Computed properties of WMo4Rh5 (P4/mmm)

The starting structure is a calculated one from the Alexandria database (agm006120591).

How was it computed?
We optimised the atoms and lattice with plane-wave r2SCAN in our DFT code, keeping the symmetry. For comparison we relaxed it with PBEsol (our DFT code), the machine-learned potential PET-OMAD-S and the hybrid HSE06 (our DFT code).

Computing times, on virtual CPUs of a shared AMD EPYC server
Method | k-points | One run
r2SCAN (our DFT code) | 12×12×2 | 72 s on 4 CPUs
r2SCAN (VASP) | 12×12×2 | not given
PBEsol (our DFT code) | 12×12×2 | 58 s on 2 CPUs
r2SCAN+D3(BJ)+SOC (our DFT code) | 12×12×2 | 2.9 min on 2 CPUs
HSE06 (our DFT code) | 11×11×2 | 2.1 min on 8 CPUs
PET-OMAD-S | n/a | under 1 s on 1 CPU
One run is the wall time to compute the 10-atom cell from scratch, at fixed geometry with those k-points, plus any analysis of its bands, orbitals and charges, which differs between methods.

HSE06 tends to make a metal's bands too wide and its moments too large, so a GGA is often nearer to measurement. The density of states is a broadened average over interpolated bands, and can be 20% or more from the value at the Fermi level itself.

Where are the atoms?
The crystal is tetragonal (P4/mmm). Its primitive cell in POSCAR format:
WMo4Rh5
1.0
2.7296 0 0
0 2.7296 0
0 0 19.4902
Mo Rh W
4 5 1
Direct
0 0 0.2003
0 0 0.7997
0 0 0.4001
0 0 0.5999
0.5 0.5 0.5
0.5 0.5 0.0997
0.5 0.5 0.9003
0.5 0.5 0.3003
0.5 0.5 0.6997
0 0 0

What is known of its stability?
At 0 K, PBEsol finds no imaginary vibration at the zone centre.

What does the calculation predict?
Property | Method and value
Formation energy (eV/atom) | r2SCAN gives −0.178, PBEsol gives −0.198, PET-OMAD-S gives −0.182, HSE06 gives −0.234
Bulk modulus (GPa) | PBEsol gives 302, PET-OMAD-S gives 265, HSE06 gives 311
Density of states within 0.4 eV of E_F (states/eV per atom) | r2SCAN gives 0.58, PBEsol gives 0.63, HSE06 gives 0.41
Shear modulus (GPa) | PBEsol gives 168, PET-OMAD-S gives 142, HSE06 gives 176